Relaxed structures: Fe4ZnB4Si

In Fe4ZnB4Si, the spins of the Fe atoms were started parallel, alternating in sign from one plane of Fe to the next, or absent. Indices refer to the conventional cell of the ordered crystal (Cmmm). The atoms, the lattice and the sizes of the moments relaxed in each state.

Fe4ZnB4Si (Cmmm), spins alternating (001) planes, relaxed in PBEsol (VASP):
{"group": "Cmmm", "cell": {"a": 2.949, "b": 10.793, "c": 5.384}, "sites": [["B", "4i", 0, 0.2072, 0], ["B", "4j", 0, 0.2055, 0.5], ["Fe", "8n", 0, 0.359, 0.2589], ["Si", "2d", 0, 0, 0.5], ["Zn", "2a", 0, 0, 0]]}

Fe4ZnB4Si (Cmmm), no spin, relaxed in PBEsol (VASP):
{"group": "Cmmm", "cell": {"a": 3.024, "b": 10.587, "c": 5.314}, "sites": [["B", "4i", 0, 0.2041, 0], ["B", "4j", 0, 0.2068, 0.5], ["Fe", "8n", 0, 0.357, 0.2416], ["Si", "2a", 0, 0, 0], ["Zn", "2d", 0, 0, 0.5]]}
